Relaxed structures: Mn2CoAl

In Mn2CoAl, one Al atom in 8 was replaced by Si or In. All runs used one cell of 32 atoms, in which the atoms and the lattice relaxed.

Si substituting for Al in Mn2CoAl (F-43m), 1 in 8, spin-polarized, relaxed in r2SCAN:
{"group": "F-43m", "cell": {"a": 11.802}, "sites": [["Al", "4b", 0, 0, 0.5], ["Al", "24g", 0.0016, 0.25, 0.25], ["Co", "16e", 0.1221, 0.1221, 0.8779], ["Co", "16e", 0.1247, 0.1247, 0.3753], ["Mn", "4c", 0.25, 0.25, 0.25], ["Mn", "4d", 0.25, 0.25, 0.75], ["Mn", "16e", 0.1224, 0.1224, 0.1224], ["Mn", "16e", 0.1253, 0.1253, 0.6253], ["Mn", "24f", 0, 0, 0.2517], ["Si", "4a", 0, 0, 0]]}

Si substituting for Al in Mn2CoAl (F-43m), 1 in 8, spin-polarized, relaxed in PBEsol (doubtful):
{"group": "F-43m", "cell": {"a": 11.263}, "sites": [["Al", "4b", 0, 0, 0.5], ["Al", "24g", 0.0004, 0.25, 0.25], ["Co", "16e", 0.123, 0.123, 0.877], ["Co", "16e", 0.1254, 0.1254, 0.3746], ["Mn", "4c", 0.25, 0.25, 0.25], ["Mn", "4d", 0.25, 0.25, 0.75], ["Mn", "16e", 0.1228, 0.1228, 0.1228], ["Mn", "16e", 0.1253, 0.1253, 0.6253], ["Mn", "24f", 0, 0, 0.2507], ["Si", "4a", 0, 0, 0]]}

Si substituting for Al in Mn2CoAl (F-43m), 1 in 8, spin-polarized, relaxed in r2SCAN+rVV10:
{"group": "F-43m", "cell": {"a": 11.768}, "sites": [["Al", "4b", 0, 0, 0.5], ["Al", "24g", 0.0016, 0.25, 0.25], ["Co", "16e", 0.1222, 0.1222, 0.8778], ["Co", "16e", 0.1247, 0.1247, 0.3753], ["Mn", "4c", 0.25, 0.25, 0.25], ["Mn", "4d", 0.25, 0.25, 0.75], ["Mn", "16e", 0.1224, 0.1224, 0.1224], ["Mn", "16e", 0.1253, 0.1253, 0.6253], ["Mn", "24f", 0, 0, 0.2517], ["Si", "4a", 0, 0, 0]]}

In substituting for Al in Mn2CoAl (F-43m), 1 in 8, spin-polarized, relaxed in r2SCAN:
{"group": "F-43m", "cell": {"a": 11.874}, "sites": [["Al", "4b", 0, 0, 0.5], ["Al", "24g", 0.0012, 0.25, 0.75], ["Co", "16e", 0.1256, 0.1256, 0.3744], ["Co", "16e", 0.1291, 0.1291, 0.8709], ["In", "4a", 0, 0, 0], ["Mn", "4c", 0.25, 0.25, 0.25], ["Mn", "4d", 0.25, 0.25, 0.75], ["Mn", "16e", 0.1257, 0.1257, 0.6257], ["Mn", "16e", 0.1286, 0.1286, 0.1286], ["Mn", "24f", 0, 0, 0.2512]]}

In substituting for Al in Mn2CoAl (F-43m), 1 in 8, spin-polarized, relaxed in PBEsol (doubtful):
{"group": "F-43m", "cell": {"a": 11.371}, "sites": [["Al", "4b", 0, 0, 0.5], ["Al", "24g", 0.0007, 0.25, 0.75], ["Co", "16e", 0.1248, 0.1248, 0.3752], ["Co", "16e", 0.1284, 0.1284, 0.8716], ["In", "4a", 0, 0, 0], ["Mn", "4c", 0.25, 0.25, 0.25], ["Mn", "4d", 0.25, 0.25, 0.75], ["Mn", "16e", 0.1246, 0.1246, 0.6246], ["Mn", "16e", 0.1287, 0.1287, 0.1287], ["Mn", "24f", 0, 0, 0.2523]]}

In substituting for Al in Mn2CoAl (F-43m), 1 in 8, spin-polarized, relaxed in r2SCAN+rVV10:
{"group": "F-43m", "cell": {"a": 11.84}, "sites": [["Al", "4b", 0, 0, 0.5], ["Al", "24g", 0.0011, 0.25, 0.75], ["Co", "16e", 0.1256, 0.1256, 0.3744], ["Co", "16e", 0.1291, 0.1291, 0.8709], ["In", "4a", 0, 0, 0], ["Mn", "4c", 0.25, 0.25, 0.25], ["Mn", "4d", 0.25, 0.25, 0.75], ["Mn", "16e", 0.1258, 0.1258, 0.6258], ["Mn", "16e", 0.1285, 0.1285, 0.1285], ["Mn", "24f", 0, 0, 0.2512]]}
